Relaxed structures: Cd3ZnS2Se2

One point defect at a time was put into Cd3ZnS2Se2: S-on-Se antisite (next to 3 Cd and 1 Zn); Cd-on-Se antisite (next to 1 Cd and 3 Zn); Zn-on-Cd antisite (next to 1 S and 3 Se). The perfect cell has 32 atoms. Its lattice was held, and the atoms relaxed.

Cd3ZnS2Se2 (P3m1), relaxed in PBE (VASP):
{"group": "P3m1", "cell": {"a": 4.203, "c": 13.796}, "sites": [["Cd", "1b", "1/3", "2/3", 0.4987], ["Cd", "1c", "2/3", "1/3", 0.2505], ["Cd", "1c", "2/3", "1/3", 0.7461], ["S", "1b", "1/3", "2/3", 0.3125], ["S", "1c", "2/3", "1/3", 0.5604], ["Se", "1b", "1/3", "2/3", 0.8209], ["Se", "1c", "2/3", "1/3", 0.0557], ["Zn", "1b", "1/3", "2/3", 0.0012]]}

A neutral S-on-Se antisite (next to 3 Cd and 1 Zn) in Cd3ZnS2Se2 (P3m1), 32-atom cell, relaxed in PBE (VASP):
{"group": "P3m1", "cell": {"a": 8.406, "c": 13.796}, "sites": [["Cd", "1a", 0, 0, 0.5019], ["Cd", "1c", "2/3", "1/3", 0.2544], ["Cd", "1c", "2/3", "1/3", 0.7482], ["Cd", "3d", 0.0015, 0.5008, 0.5002], ["Cd", "3d", 0.1625, 0.325, 0.2508], ["Cd", "3d", 0.1665, 0.3329, 0.7508], ["S", "1a", 0, 0, 0.1796], ["S", "1a", 0, 0, 0.6879], ["S", "1c", "2/3", "1/3", 0.4401], ["S", "3d", 0.0012, 0.5006, 0.6871], ["S", "3d", 0.1659, 0.3318, 0.4373], ["Se", "1c", "2/3", "1/3", 0.9435], ["Se", "3d", 0.0003, 0.5001, 0.1795], ["Se", "3d", 0.1657, 0.3315, 0.9463], ["Zn", "1a", 0, 0, 0.007], ["Zn", "3d", 0.5002, 0.0004, 0.9991]]}

A neutral Cd-on-Se antisite (next to 1 Cd and 3 Zn) in Cd3ZnS2Se2 (P3m1), 32-atom cell, relaxed in PBE (VASP):
{"group": "P3m1", "cell": {"a": 8.406, "c": 13.796}, "sites": [["Cd", "1a", 0, 0, 0.2535], ["Cd", "1a", 0, 0, 0.7324], ["Cd", "1a", 0, 0, 0.947], ["Cd", "1b", "1/3", "2/3", 0.5018], ["Cd", "3d", 0.0025, 0.5012, 0.7506], ["Cd", "3d", 0.3343, 0.1671, 0.5], ["Cd", "3d", 0.5009, 0.0018, 0.2556], ["S", "1a", 0, 0, 0.4397], ["S", "1b", "1/3", "2/3", 0.6877], ["S", "3d", 0.0008, 0.5004, 0.4411], ["S", "3d", 0.3372, 0.1686, 0.6873], ["Se", "1b", "1/3", "2/3", 0.1828], ["Se", "3d", 0.0034, 0.5017, 0.9445], ["Se", "3d", 0.3349, 0.1674, 0.1785], ["Zn", "1b", "1/3", "2/3", 0.0041], ["Zn", "3d", 0.3542, 0.1771, 0.998]]}

A neutral Zn-on-Cd antisite (next to 1 S and 3 Se) in Cd3ZnS2Se2 (P3m1), 32-atom cell, relaxed in PBE (VASP):
{"group": "P3m1", "cell": {"a": 8.406, "c": 13.796}, "sites": [["Cd", "1a", 0, 0, 0.7496], ["Cd", "1b", "1/3", "2/3", 0.5024], ["Cd", "3d", 0.3297, 0.1649, 0.4978], ["Cd", "3d", 0.5003, 0.0006, 0.2531], ["Cd", "3d", 0.5009, 0.0019, 0.7496], ["S", "1a", 0, 0, 0.4262], ["S", "1b", "1/3", "2/3", 0.6891], ["S", "3d", 0.0007, 0.5004, 0.4393], ["S", "3d", 0.3322, 0.1661, 0.6852], ["Se", "1a", 0, 0, 0.9446], ["Se", "1b", "1/3", "2/3", 0.1783], ["Se", "3d", 0.3171, 0.1586, 0.1844], ["Se", "3d", 0.5011, 0.0021, 0.9459], ["Zn", "1a", 0, 0, 0.2528], ["Zn", "1b", "1/3", "2/3", 0.9982], ["Zn", "3d", 0.3309, 0.1655, 0.0029]]}
